Relaxed structures: AlTaO4

A uniaxial stress strained AlTaO4 along [010]. Positive strain is tensile. The atoms and the rest of the lattice relaxed, so that the only stress is the imposed one.

AlTaO4 (C2/m), -0.5% uniaxial strain along [010], relaxed in PBE (VASP):
{"group": "C2/m", "cell": {"a": 12.29, "b": 3.793, "c": 6.521, "beta": 107.76}, "sites": [["Al", "4i", 0.2002, 0, 0.8201], ["O", "4i", 0.0572, 0, 0.8642], ["O", "4i", 0.1405, 0, 0.5256], ["O", "4i", 0.1422, 0.5, 0.2037], ["O", "4i", 0.238, 0.5, 0.8579], ["Ta", "4i", 0.1054, 0, 0.2332]]}

AlTaO4 (C2/m), -1% uniaxial strain along [010], relaxed in PBE (VASP):
{"group": "C2/m", "cell": {"a": 12.315, "b": 3.774, "c": 6.528, "beta": 107.83}, "sites": [["Al", "4i", 0.1998, 0, 0.82], ["O", "4i", 0.0571, 0, 0.8643], ["O", "4i", 0.1401, 0, 0.5256], ["O", "4i", 0.1427, 0.5, 0.2037], ["O", "4i", 0.2379, 0.5, 0.8577], ["Ta", "4i", 0.1052, 0, 0.2335]]}

AlTaO4 (C2/m), -1.5% uniaxial strain along [010], relaxed in PBE (VASP):
{"group": "C2/m", "cell": {"a": 12.34, "b": 3.755, "c": 6.535, "beta": 107.9}, "sites": [["Al", "4i", 0.1993, 0, 0.82], ["O", "4i", 0.0571, 0, 0.8644], ["O", "4i", 0.1396, 0, 0.5256], ["O", "4i", 0.1431, 0.5, 0.2037], ["O", "4i", 0.2379, 0.5, 0.8575], ["Ta", "4i", 0.1049, 0, 0.2337]]}

AlTaO4 (C2/m), -1.5% uniaxial strain along [010], other dimensions held, relaxed in PBE (VASP):
{"group": "C2/m", "cell": {"a": 12.266, "b": 3.755, "c": 6.514, "beta": 107.69}, "sites": [["Al", "4i", 0.1997, 0, 0.8201], ["O", "4i", 0.0575, 0, 0.865], ["O", "4i", 0.1395, 0, 0.5261], ["O", "4i", 0.1429, 0.5, 0.2037], ["O", "4i", 0.2375, 0.5, 0.8572], ["Ta", "4i", 0.105, 0, 0.2339]]}
